Relaxed structures: SrAl4

The amount of Ge in SrAl4 was varied, by putting it in place of one Al atom (5-fold site) in cells of 45, 25 and 10 atoms. In each cell the atoms and the lattice relaxed.

SrAl4 (I4/mmm), relaxed in LDA (Quantum ESPRESSO):
{"group": "I4/mmm", "cell": {"a": 4.36, "c": 11.078}, "sites": [["Al", "4d", 0, 0.5, 0.25], ["Al", "4e", 0, 0, 0.3845], ["Sr", "2a", 0, 0, 0]]}

SrAl4 (I4/mmm), relaxed in r2SCAN+rVV10 (VASP):
{"group": "I4/mmm", "cell": {"a": 4.439, "c": 11.186}, "sites": [["Al", "4d", 0, 0.5, 0.25], ["Al", "4e", 0, 0, 0.3835], ["Sr", "2a", 0, 0, 0]]}

Ge substituting for Al (5-fold site) in SrAl4 (I4/mmm), 2.78% Ge, relaxed in PBEsol (GPAW):
{"group": "I4mm", "cell": {"a": 13.274, "c": 11.137}, "sites": [["Al", "2a", 0, 0, 0.0517], ["Al", "4b", 0, 0.5, 0.417], ["Al", "8c", 0.1657, 0.1657, 0.5492], ["Al", "8c", 0.166, 0.166, 0.7824], ["Al", "8d", 0, 0.1658, 0.4147], ["Al", "8d", 0, 0.1666, 0.918], ["Al", "8d", 0, 0.3328, 0.2832], ["Al", "8d", 0, 0.3334, 0.0511], ["Al", "16e", 0.1665, 0.3329, 0.9167], ["Ge", "2a", 0, 0, 0.2814], ["Sr", "2a", 0, 0, 0.6678], ["Sr", "8c", 0.167, 0.167, 0.1671], ["Sr", "8d", 0, 0.3341, 0.6671]]}

Ge substituting for Al (5-fold site) in SrAl4 (I4/mmm), 5% Ge, relaxed in PBEsol (GPAW):
{"group": "I4", "cell": {"a": 9.916, "c": 11.081}, "sites": [["Al", "2a", 0, 0, 0.7863], ["Al", "4b", 0, 0.5, 0.1497], ["Al", "8c", 0.099, 0.1992, 0.6519], ["Al", "8c", 0.0994, 0.702, 0.2824], ["Al", "8c", 0.1, 0.1999, 0.1479], ["Al", "8c", 0.1003, 0.7015, 0.5164], ["Ge", "2a", 0, 0, 0.0161], ["Sr", "2a", 0, 0, 0.4008], ["Sr", "8c", 0.0985, 0.6999, 0.9009]]}

Ge substituting for Al (5-fold site) in SrAl4 (I4/mmm), 12.5% Ge, relaxed in PBEsol (GPAW):
10
Lattice="6.2919 0 0 0 0 -6.2749 0 5.4939 -3.1374" pbc="T T T"
Sr 0 0.009 -6.275
Al 3.146 1.316 -6.275
Ge 0 4.207 -6.275
Sr 3.146 5.442 -6.275
Al 1.567 2.749 -4.688
Al 4.725 2.749 -4.688
Al 0 1.28 -3.137
Al 3.146 4.22 -3.137
Al 1.567 2.749 -1.587
Al 4.725 2.749 -1.587

Ge substituting for Al (5-fold site) in SrAl4 (I4/mmm), 12.5% Ge, relaxed in LDA (Quantum ESPRESSO):
10
Lattice="6.2055 0 0 0 0 -6.1935 0 5.4349 -3.0968" pbc="T T T"
Sr 0 0.008 -6.194
Al 3.103 1.299 -6.194
Ge 0 4.166 -6.194
Sr 3.103 5.381 -6.194
Al 1.544 2.72 -4.628
Al 4.662 2.72 -4.628
Al 0 1.26 -3.097
Al 3.103 4.179 -3.097
Al 1.544 2.72 -1.566
Al 4.662 2.72 -1.566

Ge substituting for Al (5-fold site) in SrAl4 (I4/mmm), 12.5% Ge, relaxed in r2SCAN+rVV10 (VASP):
10
Lattice="6.311 0 0 0 0 -6.3025 0 5.4827 -3.1512" pbc="T T T"
Sr 0 0.01 -6.302
Al 3.156 1.324 -6.302
Ge 0 4.191 -6.302
Sr 3.156 5.426 -6.302
Al 1.571 2.743 -4.703
Al 4.74 2.743 -4.703
Al 0 1.283 -3.151
Al 3.156 4.209 -3.151
Al 1.571 2.743 -1.599
Al 4.74 2.743 -1.599
